Relaxed structures: MnPtSb

The Mn and Sb atoms of MnPtSb were arranged in different patterns on the sites that they share. All patterns used one cell of 12 atoms with 8 of these sites, and the atoms and the lattice relaxed.

MnPtSb (P4/nmm), spin-polarized, relaxed in PBEsol (VASP):
{"group": "P4/nmm", "origin": 2, "cell": {"a": 4.55, "c": 5.712}, "sites": [["Mn", "2b", 0.25, 0.75, 0.5], ["Pt", "2c", 0.25, 0.25, 0.2725], ["Sb", "2a", 0.25, 0.75, 0]]}
